Monoclinic Y2AuPb from first principles

Y2AuPb was modelled from Y2PdGe (P21/m) by replacing Ge by Pb, then replacing Pd by Au.

Method
VASP relaxed the cell in r2SCAN, with PBE PAW potentials (Y_sv, Au, Pb_d), a 450 eV cutoff, Gaussian smearing of 0.1 eV. That geometry also served for OFR2 (VASP). A copy was also relaxed with PBEsol (VASP) and the machine-learned potential PET-OMAD-S.

Computing times, on virtual CPUs of a shared Intel Xeon server
Method | k-points | One run
r2SCAN (VASP) | 7×8×5 | not given
r2SCAN (GPAW) | 7×8×5 | 7.8 min on 8 CPUs
PBEsol (VASP) | 7×8×5 | not given
SCAN (VASP) | 7×8×5 | not given
OFR2 (VASP) | 7×8×5 | not given
PET-OMAD-S | n/a | under 1 s on 1 CPU
One run is the wall time to compute the 8-atom cell from scratch, at fixed geometry with those k-points, plus any analysis of its bands, orbitals and charges, which differs between methods.

OFR2 is an orbital-free form of r2SCAN, made for metals, which takes the density's Laplacian in place of the kinetic energy density. The density of states is a broadened average over interpolated bands, and can be 20% or more from the value at the Fermi level itself.

Structure
{"space_group": "P21/m (No. 11)", "abc_angstrom": [6.115, 4.465, 8.355], "angles": [90, 110.96, 90], "sites": [["Pb", "2e", 0.322, 0.25, 0.2077], ["Y", "2e", 0.2099, 0.75, 0.4409], ["Y", "2e", 0.7702, 0.25, 0.0823], ["Au", "2e", 0.3143, 0.25, 0.7023]]}

Stability
At 0 K, PET-OMAD-S finds no imaginary vibration in a supercell of 32 atoms.

Properties
Property | r2SCAN | PBEsol | PET-OMAD-S | OFR2
Formation energy (eV/atom) | −0.841 | −0.728 | −0.740 | n/a
Volume per atom (Å³) | 26.63 | 25.71 | 25.65 | n/a
Bulk modulus (GPa) | n/a | n/a | 69 | n/a
Density of states within 0.4 eV of E_F (states/eV per atom) | 0.71 | 0.80 | n/a | 0.77

It has no band gap in r2SCAN.